Relaxed structures: Nb2TiVSi4

Superlattices of Nb2TiVSi4 and Mo2TiVSi4 were built with (001) interfaces. Each has n planes of Nb and then n of Mo, and n was varied. Indices refer to the conventional cell of the ordered crystal (Pmm2). Each stands free: its atoms and lattice relaxed, so the two kinds of layer share one in-plane lattice. The two pure crystals are given unstrained, in the same structure.

NbMoTiVSi4 (Pmm2), 2 + 2 superlattice, relaxed in PBEsol (Quantum ESPRESSO):
{"group": "Pmm2", "cell": {"a": 3.089, "b": 7.862, "c": 9.484}, "sites": [["Mo", "1b", 0, 0.5, 0.9886], ["Mo", "1d", 0.5, 0.5, 0.2404], ["Nb", "1b", 0, 0.5, 0.4896], ["Nb", "1d", 0.5, 0.5, 0.743], ["Si", "2g", 0, 0.2381, 0.809], ["Si", "2g", 0, 0.2435, 0.3033], ["Si", "2h", 0.5, 0.2411, 0.5654], ["Si", "2h", 0.5, 0.2544, 0.0629], ["Ti", "1a", 0, 0, 0.4862], ["Ti", "1a", 0, 0, 0.9979], ["V", "1c", 0.5, 0, 0.2359], ["V", "1c", 0.5, 0, 0.7433]]}
